Relaxed structures: SrTaNO2

In SrTaNO2, one N atom in 8 was replaced by C or S. All runs used one cell of 40 atoms, in which the atoms and the lattice relaxed.

SrTaNO2 (I4cm), relaxed in r2SCAN+D3(BJ)-ATM:
{"group": "I4cm", "cell": {"a": 5.572, "c": 8.419}, "sites": [["N", "4a", 0, 0, 0.0165], ["O", "8c", 0.2013, 0.2987, 0.7635], ["Sr", "4b", 0, 0.5, 0.0003], ["Ta", "4a", 0, 0, 0.2391]]}

C substituting for N in SrTaNO2 (I4cm), 1 in 8, spin-polarized, relaxed in r2SCAN:
{"group": "I4", "cell": {"a": 7.909, "c": 16.89}, "sites": [["C", "2a", 0, 0, 0.992], ["N", "2a", 0, 0, 0.2423], ["N", "2a", 0, 0, 0.4926], ["N", "2a", 0, 0, 0.7424], ["N", "4b", 0, 0.5, 0.2411], ["N", "4b", 0, 0.5, 0.4914], ["O", "8c", 0.0465, 0.7478, 0.8656], ["O", "8c", 0.0466, 0.7511, 0.3685], ["O", "8c", 0.0471, 0.2493, 0.6185], ["O", "8c", 0.048, 0.2496, 0.1196], ["Sr", "8c", 0.2491, 0.2502, 0.7505], ["Sr", "8c", 0.2495, 0.2498, 0.4996], ["Ta", "2a", 0, 0, 0.1322], ["Ta", "2a", 0, 0, 0.382], ["Ta", "2a", 0, 0, 0.6307], ["Ta", "2a", 0, 0, 0.8786], ["Ta", "4b", 0, 0.5, 0.1306], ["Ta", "4b", 0, 0.5, 0.3802]]}

C substituting for N in SrTaNO2 (I4cm), 1 in 8, spin-polarized, relaxed in PBEsol:
{"group": "I4", "cell": {"a": 7.876, "c": 16.696}, "sites": [["C", "2a", 0, 0, 0.9941], ["N", "2a", 0, 0, 0.2436], ["N", "2a", 0, 0, 0.4938], ["N", "2a", 0, 0, 0.7433], ["N", "4b", 0, 0.5, 0.2428], ["N", "4b", 0, 0.5, 0.493], ["O", "8c", 0.0512, 0.7509, 0.369], ["O", "8c", 0.0515, 0.7482, 0.8667], ["O", "8c", 0.0517, 0.2494, 0.6189], ["O", "8c", 0.0527, 0.25, 0.1205], ["Sr", "8c", 0.2494, 0.2503, 0.749], ["Sr", "8c", 0.2497, 0.75, 0.9984], ["Ta", "2a", 0, 0, 0.1298], ["Ta", "2a", 0, 0, 0.3802], ["Ta", "2a", 0, 0, 0.6288], ["Ta", "2a", 0, 0, 0.8776], ["Ta", "4b", 0, 0.5, 0.1291], ["Ta", "4b", 0, 0.5, 0.3787]]}

C substituting for N in SrTaNO2 (I4cm), 1 in 8, spin-polarized, relaxed in r2SCAN+D3(BJ)-ATM:
{"group": "I4", "cell": {"a": 7.896, "c": 16.821}, "sites": [["C", "2a", 0, 0, 0.9923], ["N", "2a", 0, 0, 0.2427], ["N", "2a", 0, 0, 0.4929], ["N", "2a", 0, 0, 0.7426], ["N", "4b", 0, 0.5, 0.2415], ["N", "4b", 0, 0.5, 0.4918], ["O", "8c", 0.0476, 0.751, 0.3686], ["O", "8c", 0.0477, 0.7478, 0.8658], ["O", "8c", 0.0481, 0.2494, 0.6186], ["O", "8c", 0.049, 0.2496, 0.1197], ["Sr", "8c", 0.2492, 0.2502, 0.7501], ["Sr", "8c", 0.2495, 0.2498, 0.4993], ["Ta", "2a", 0, 0, 0.1319], ["Ta", "2a", 0, 0, 0.3817], ["Ta", "2a", 0, 0, 0.6303], ["Ta", "2a", 0, 0, 0.8784], ["Ta", "4b", 0, 0.5, 0.1303], ["Ta", "4b", 0, 0.5, 0.38]]}

C substituting for N in SrTaNO2 (I4cm), 1 in 8, spin-polarized, relaxed in HSE06:
{"group": "I4", "cell": {"a": 7.899, "c": 16.908}, "sites": [["C", "2a", 0, 0, 0.9909], ["N", "2a", 0, 0, 0.2426], ["N", "2a", 0, 0, 0.4925], ["N", "2a", 0, 0, 0.7423], ["N", "4b", 0, 0.5, 0.2408], ["N", "4b", 0, 0.5, 0.4911], ["O", "8c", 0.045, 0.7476, 0.865], ["O", "8c", 0.0454, 0.751, 0.3683], ["O", "8c", 0.0455, 0.2494, 0.6183], ["O", "8c", 0.0461, 0.2491, 0.1192], ["Sr", "8c", 0.2487, 0.2501, 0.7511], ["Sr", "8c", 0.2495, 0.2497, 0.5001], ["Ta", "2a", 0, 0, 0.1336], ["Ta", "2a", 0, 0, 0.3824], ["Ta", "2a", 0, 0, 0.631], ["Ta", "2a", 0, 0, 0.8781], ["Ta", "4b", 0, 0.5, 0.1309], ["Ta", "4b", 0, 0.5, 0.3805]]}

S substituting for N in SrTaNO2 (I4cm), 1 in 8, relaxed in r2SCAN:
{"group": "I4", "cell": {"a": 7.93, "c": 17.115}, "sites": [["N", "2a", 0, 0, 0.2503], ["N", "2a", 0, 0, 0.4955], ["N", "2a", 0, 0, 0.7394], ["N", "4b", 0, 0.5, 0.2423], ["N", "4b", 0, 0.5, 0.4908], ["O", "8c", 0.0404, 0.7493, 0.8623], ["O", "8c", 0.0436, 0.7514, 0.3713], ["O", "8c", 0.0445, 0.2496, 0.6189], ["O", "8c", 0.047, 0.249, 0.1263], ["S", "2a", 0, 0, 0.9946], ["Sr", "8c", 0.2424, 0.753, 0.4998], ["Sr", "8c", 0.2473, 0.7504, 0.2491], ["Ta", "2a", 0, 0, 0.1403], ["Ta", "2a", 0, 0, 0.3783], ["Ta", "2a", 0, 0, 0.6171], ["Ta", "2a", 0, 0, 0.8506], ["Ta", "4b", 0, 0.5, 0.1327], ["Ta", "4b", 0, 0.5, 0.3798]]}

S substituting for N in SrTaNO2 (I4cm), 1 in 8, relaxed in PBEsol:
{"group": "I4", "cell": {"a": 7.888, "c": 17.01}, "sites": [["N", "2a", 0, 0, 0.2512], ["N", "2a", 0, 0, 0.4957], ["N", "2a", 0, 0, 0.7395], ["N", "4b", 0, 0.5, 0.2434], ["N", "4b", 0, 0.5, 0.4923], ["O", "8c", 0.0452, 0.7495, 0.8633], ["O", "8c", 0.0483, 0.7512, 0.3717], ["O", "8c", 0.0484, 0.2497, 0.6191], ["O", "8c", 0.0505, 0.2489, 0.1265], ["S", "2a", 0, 0, 0.995], ["Sr", "8c", 0.2425, 0.7536, 0.4989], ["Sr", "8c", 0.2477, 0.7495, 0.2483], ["Ta", "2a", 0, 0, 0.1396], ["Ta", "2a", 0, 0, 0.3768], ["Ta", "2a", 0, 0, 0.6164], ["Ta", "2a", 0, 0, 0.8514], ["Ta", "4b", 0, 0.5, 0.1314], ["Ta", "4b", 0, 0.5, 0.379]]}

S substituting for N in SrTaNO2 (I4cm), 1 in 8, relaxed in r2SCAN+D3(BJ)-ATM:
{"group": "I4", "cell": {"a": 7.913, "c": 17.061}, "sites": [["N", "2a", 0, 0, 0.2506], ["N", "2a", 0, 0, 0.4956], ["N", "2a", 0, 0, 0.7395], ["N", "4b", 0, 0.5, 0.2426], ["N", "4b", 0, 0.5, 0.4912], ["O", "8c", 0.042, 0.7494, 0.8627], ["O", "8c", 0.0451, 0.7514, 0.3714], ["O", "8c", 0.0456, 0.2496, 0.619], ["O", "8c", 0.048, 0.249, 0.1263], ["S", "2a", 0, 0, 0.9947], ["Sr", "8c", 0.2427, 0.7532, 0.4995], ["Sr", "8c", 0.2475, 0.75, 0.2488], ["Ta", "2a", 0, 0, 0.1401], ["Ta", "2a", 0, 0, 0.3777], ["Ta", "2a", 0, 0, 0.6167], ["Ta", "2a", 0, 0, 0.8509], ["Ta", "4b", 0, 0.5, 0.1324], ["Ta", "4b", 0, 0.5, 0.3797]]}

S substituting for N in SrTaNO2 (I4cm), 1 in 8, relaxed in HSE06:
{"group": "I4", "cell": {"a": 7.924, "c": 17.128}, "sites": [["N", "2a", 0, 0, 0.2499], ["N", "2a", 0, 0, 0.4952], ["N", "2a", 0, 0, 0.7389], ["N", "4b", 0, 0.5, 0.2419], ["N", "4b", 0, 0.5, 0.4903], ["O", "8c", 0.0361, 0.7493, 0.8615], ["O", "8c", 0.0396, 0.7517, 0.3708], ["O", "8c", 0.0415, 0.2492, 0.6183], ["O", "8c", 0.0442, 0.249, 0.126], ["S", "2a", 0, 0, 0.9941], ["Sr", "8c", 0.242, 0.7522, 0.5008], ["Sr", "8c", 0.2468, 0.7517, 0.2501], ["Ta", "2a", 0, 0, 0.1408], ["Ta", "2a", 0, 0, 0.3797], ["Ta", "2a", 0, 0, 0.618], ["Ta", "2a", 0, 0, 0.8501], ["Ta", "4b", 0, 0.5, 0.1334], ["Ta", "4b", 0, 0.5, 0.3803]]}
